Relaxed structures: TaN

Films of TaN with (10-10) faces were cut to different thicknesses. Each has the bulk's composition, and bare surfaces. The in-plane lattice was held at the bulk's, and all atoms relaxed.

The (10-10) surface of TaN (P-62m), 6.0 Å film, relaxed in PBEsol (VASP):
8
Lattice="2.8984 0 0 0 5.1837 0 0 0 17.4892" pbc="T T F"
Ta 0 2.539 6.486
N 0 0.625 6.601
Ta 1.449 0.027 7.957
N 0 3.566 8.186
N 0 0.974 9.303
Ta 1.449 2.619 9.532
N 0 3.217 10.889
Ta 0 5.13 11.003

The (10-10) surface of TaN (P-62m), 10.5 Å film, relaxed in PBEsol (VASP):
14
Lattice="2.8984 0 0 0 5.1837 0 0 0 21.9784" pbc="T T F"
Ta 0 2.526 6.517
N 0 0.609 6.575
Ta 1.449 0.037 7.946
N 0 3.585 8.224
N 0 1.018 9.248
Ta 1.449 2.591 9.492
N 0 3.149 10.989
Ta 0 5.181 10.989
Ta 1.449 2.591 12.487
N 0 1.018 12.73
N 0 3.585 13.754
Ta 1.449 0.037 14.032
N 0 0.609 15.403
Ta 0 2.526 15.461

The (10-10) surface of TaN (P-62m), 15.0 Å film, relaxed in PBEsol (VASP):
20
Lattice="2.8984 0 0 0 5.1837 0 0 0 26.4676" pbc="T T F"
Ta 0 2.519 6.515
N 0 0.602 6.577
Ta 1.449 0.031 7.949
N 0 3.583 8.223
N 0 1.015 9.25
Ta 1.449 2.588 9.485
Ta 0 0.003 10.995
N 0 3.15 10.984
Ta 1.449 2.603 12.48
N 0 1.029 12.758
N 0 3.621 13.71
Ta 1.449 0.011 13.988
N 0 0.559 15.484
Ta 0 2.595 15.472
Ta 1.449 5.18 16.983
N 0 3.607 17.218
N 0 0.991 18.244
Ta 1.449 2.623 18.519
N 0 3.194 19.891
Ta 0 5.111 19.953
